Co3NiSiGe (Pm)

The starting structure is that of Co2Si (Pnma), with 1/4 of the Co replaced by Ni and 1/2 of the Si replaced by Ge in one ordered arrangement.

PBE: plane-wave DFT, gave the structure
SevenNet-0: machine-learned potential, relaxed for itself
r2SCAN: meta-GGA DFT, at the PBE geometry

Computing times, on virtual CPUs of a shared Intel Xeon (Granite Rapids) server
Method | k-points | One run
PBE | 7×9×5 | 1.9 min on 16 CPUs
r2SCAN | 7×9×5 | 6.1 min on 6 CPUs
SevenNet-0 | n/a | under 1 s on 1 CPU
One run is the wall time to compute the 12-atom cell from scratch, at fixed geometry with those k-points, plus any analysis of its bands, orbitals and charges, which differs between methods.

The density of states is a broadened average over interpolated bands, and can be 20% or more from the value at the Fermi level itself. Bulk Co3NiSiGe was computed with parallel spins. At its relaxed geometry under PBE, the lower of two antiparallel starts ends within 15 meV per magnetic atom, so the true order is left open.

The crystal is monoclinic, Pm (No. 6), with a = 4.998 Å, b = 3.754 Å, c = 7.182 Å, β = 90.7°. Its sites are Si 1a (0.210, 0, 0.894), 1b (0.801, 1/2, 0.106); Co 1b (0.822, 1/2, 0.430), 1a (0.166, 0, 0.571), 1b (0.332, 1/2, 0.061), 1b (0.455, 1/2, 0.722), 1a (0.040, 0, 0.210), 1b (0.963, 1/2, 0.791); Ni 1a (0.675, 0, 0.939), 1a (0.546, 0, 0.275); Ge 1a (0.700, 0, 0.608), 1b (0.290, 1/2, 0.392).

Formation energy (eV/atom): PBE gives −0.310, SevenNet-0 gives −0.370
Bulk modulus (GPa): SevenNet-0 gives 174
Density of states within 0.4 eV of E_F (states/eV per atom): PBE gives 0.85, r2SCAN gives 0.58

At 0 K, SevenNet-0 finds no imaginary vibration in a supercell of 48 atoms.